Relaxed structures: AuAg2In

In AuAg2In, one In atom in 8 was replaced by Cd, Sn or Hg. All runs used one cell of 32 atoms, in which the atoms and the lattice relaxed.

AuAg2In (I-4m2), relaxed in r2SCAN (doubtful: the k-mesh, or the interpolation on it, may be too coarse):
{"group": "I-4m2", "cell": {"a": 4.188, "c": 8.367}, "sites": [["Ag", "2a", 0, 0, 0], ["Ag", "2d", 0, 0.5, 0.75], ["Au", "2b", 0, 0, 0.5], ["In", "2c", 0, 0.5, 0.25]]}

AuAg2In (I-4m2), relaxed in PBEsol (doubtful: the k-mesh, or the interpolation on it, may be too coarse):
{"group": "I-4m2", "cell": {"a": 4.128, "c": 8.345}, "sites": [["Ag", "2a", 0, 0, 0], ["Ag", "2d", 0, 0.5, 0.75], ["Au", "2b", 0, 0, 0.5], ["In", "2c", 0, 0.5, 0.25]]}

AuAg2In (I-4m2), relaxed in HSE06 (doubtful: the k-mesh, or the interpolation on it, may be too coarse):
{"group": "I-4m2", "cell": {"a": 4.215, "c": 8.351}, "sites": [["Ag", "2a", 0, 0, 0], ["Ag", "2d", 0, 0.5, 0.75], ["Au", "2b", 0, 0, 0.5], ["In", "2c", 0, 0.5, 0.25]]}

Cd substituting for In in AuAg2In (I-4m2), 1 in 8, relaxed in r2SCAN (doubtful: the k-mesh, or the interpolation on it, may be too coarse):
{"group": "I-4m2", "cell": {"a": 8.398, "c": 16.599}, "sites": [["Ag", "2c", 0, 0.5, 0.25], ["Ag", "2d", 0, 0.5, 0.75], ["Ag", "4e", 0, 0, 0.2483], ["Ag", "8g", 0.2494, 0.2494, 0], ["Ag", "8i", 0, 0.2488, 0.876], ["Ag", "8i", 0, 0.2489, 0.3745], ["Au", "8i", 0, 0.2502, 0.6252], ["Au", "8i", 0, 0.251, 0.1249], ["Cd", "2a", 0, 0, 0], ["In", "2b", 0, 0, 0.5], ["In", "4f", 0, 0.5, 0.5], ["In", "8h", 0.2496, 0.2504, 0.75]]}

Cd substituting for In in AuAg2In (I-4m2), 1 in 8, relaxed in PBEsol (doubtful: the k-mesh, or the interpolation on it, may be too coarse):
{"group": "I-4m2", "cell": {"a": 8.265, "c": 16.593}, "sites": [["Ag", "2c", 0, 0.5, 0.25], ["Ag", "2d", 0, 0.5, 0.75], ["Ag", "4e", 0, 0, 0.2492], ["Ag", "8g", 0.2493, 0.2493, 0], ["Ag", "8i", 0, 0.2486, 0.8757], ["Ag", "8i", 0, 0.2494, 0.3748], ["Au", "8i", 0, 0.2504, 0.6251], ["Au", "8i", 0, 0.2507, 0.1249], ["Cd", "2a", 0, 0, 0], ["In", "2b", 0, 0, 0.5], ["In", "4f", 0, 0.5, 0.5001], ["In", "8h", 0.2498, 0.2502, 0.75]]}

Cd substituting for In in AuAg2In (I-4m2), 1 in 8, relaxed in HSE06 (doubtful: the k-mesh, or the interpolation on it, may be too coarse):
{"group": "I-4m2", "cell": {"a": 8.438, "c": 16.644}, "sites": [["Ag", "2c", 0, 0.5, 0.25], ["Ag", "2d", 0, 0.5, 0.75], ["Ag", "4e", 0, 0, 0.248], ["Ag", "8g", 0.2499, 0.2499, 0], ["Ag", "8i", 0, 0.2487, 0.3744], ["Ag", "8i", 0, 0.2493, 0.8759], ["Au", "8i", 0, 0.25, 0.6253], ["Au", "8i", 0, 0.2513, 0.125], ["Cd", "2a", 0, 0, 0], ["In", "2b", 0, 0, 0.5], ["In", "4f", 0, 0.5, 0.0001], ["In", "8h", 0.2496, 0.2504, 0.75]]}

Sn substituting for In in AuAg2In (I-4m2), 1 in 8, relaxed in r2SCAN (doubtful: the k-mesh, or the interpolation on it, may be too coarse):
{"group": "I-4m2", "cell": {"a": 8.387, "c": 16.749}, "sites": [["Ag", "2c", 0, 0.5, 0.25], ["Ag", "2d", 0, 0.5, 0.75], ["Ag", "4e", 0, 0, 0.2514], ["Ag", "8g", 0.2495, 0.2495, 0.5], ["Ag", "8i", 0, 0.2503, 0.3755], ["Ag", "8i", 0, 0.2508, 0.8741], ["Au", "8i", 0, 0.2502, 0.6246], ["Au", "8i", 0, 0.2503, 0.1265], ["In", "2b", 0, 0, 0.5], ["In", "4f", 0, 0.5, 0.0002], ["In", "8h", 0.2498, 0.2502, 0.75], ["Sn", "2a", 0, 0, 0]]}

Sn substituting for In in AuAg2In (I-4m2), 1 in 8, relaxed in PBEsol (doubtful: the k-mesh, or the interpolation on it, may be too coarse):
{"group": "I-4m2", "cell": {"a": 8.255, "c": 16.744}, "sites": [["Ag", "2c", 0, 0.5, 0.25], ["Ag", "2d", 0, 0.5, 0.75], ["Ag", "4e", 0, 0, 0.2511], ["Ag", "8g", 0.2496, 0.2496, 0.5], ["Ag", "8i", 0, 0.2502, 0.3753], ["Ag", "8i", 0, 0.2509, 0.8742], ["Au", "8i", 0, 0.25, 0.6246], ["Au", "8i", 0, 0.2503, 0.1263], ["In", "2b", 0, 0, 0.5], ["In", "4f", 0, 0.5, 0.0002], ["In", "8h", 0.2496, 0.2504, 0.75], ["Sn", "2a", 0, 0, 0]]}

Sn substituting for In in AuAg2In (I-4m2), 1 in 8, relaxed in HSE06 (doubtful: the k-mesh, or the interpolation on it, may be too coarse):
{"group": "I-4m2", "cell": {"a": 8.422, "c": 16.786}, "sites": [["Ag", "2c", 0, 0.5, 0.25], ["Ag", "2d", 0, 0.5, 0.75], ["Ag", "4e", 0, 0, 0.2516], ["Ag", "8g", 0.25, 0.25, 0.5], ["Ag", "8i", 0, 0.2504, 0.3757], ["Ag", "8i", 0, 0.2506, 0.8739], ["Au", "8i", 0, 0.2499, 0.1264], ["Au", "8i", 0, 0.2502, 0.6246], ["In", "2b", 0, 0, 0.5], ["In", "4f", 0, 0.5, 0.5], ["In", "8h", 0.25, 0.25, 0.75], ["Sn", "2a", 0, 0, 0]]}

Hg substituting for In in AuAg2In (I-4m2), 1 in 8, relaxed in r2SCAN (doubtful: the k-mesh, or the interpolation on it, may be too coarse):
{"group": "I-4m2", "cell": {"a": 8.391, "c": 16.667}, "sites": [["Ag", "2c", 0, 0.5, 0.25], ["Ag", "2d", 0, 0.5, 0.75], ["Ag", "4e", 0, 0, 0.2489], ["Ag", "8g", 0.2496, 0.2496, 0], ["Ag", "8i", 0, 0.2482, 0.3748], ["Ag", "8i", 0, 0.249, 0.8754], ["Au", "8i", 0, 0.2503, 0.6249], ["Au", "8i", 0, 0.2537, 0.1267], ["Hg", "2a", 0, 0, 0], ["In", "2b", 0, 0, 0.5], ["In", "4f", 0, 0.5, 0.0002], ["In", "8h", 0.249, 0.251, 0.75]]}

Hg substituting for In in AuAg2In (I-4m2), 1 in 8, relaxed in PBEsol (doubtful: the k-mesh, or the interpolation on it, may be too coarse):
{"group": "I-4m2", "cell": {"a": 8.268, "c": 16.618}, "sites": [["Ag", "2c", 0, 0.5, 0.25], ["Ag", "2d", 0, 0.5, 0.75], ["Ag", "4e", 0, 0, 0.2495], ["Ag", "8g", 0.2497, 0.2497, 0], ["Ag", "8i", 0, 0.2488, 0.8753], ["Ag", "8i", 0, 0.2489, 0.3749], ["Au", "8i", 0, 0.2505, 0.6249], ["Au", "8i", 0, 0.2525, 0.1262], ["Hg", "2a", 0, 0, 0], ["In", "2b", 0, 0, 0.5], ["In", "4f", 0, 0.5, 0], ["In", "8h", 0.2495, 0.2505, 0.75]]}

Hg substituting for In in AuAg2In (I-4m2), 1 in 8, relaxed in HSE06 (doubtful: the k-mesh, or the interpolation on it, may be too coarse):
{"group": "I-4m2", "cell": {"a": 8.439, "c": 16.672}, "sites": [["Ag", "2c", 0, 0.5, 0.25], ["Ag", "2d", 0, 0.5, 0.75], ["Ag", "4e", 0, 0, 0.2488], ["Ag", "8g", 0.2497, 0.2497, 0], ["Ag", "8i", 0, 0.2485, 0.3748], ["Ag", "8i", 0, 0.2492, 0.8754], ["Au", "8i", 0, 0.2501, 0.6249], ["Au", "8i", 0, 0.2531, 0.1265], ["Hg", "2a", 0, 0, 0], ["In", "2b", 0, 0, 0.5], ["In", "4f", 0, 0.5, 0.0001], ["In", "8h", 0.2492, 0.2508, 0.75]]}
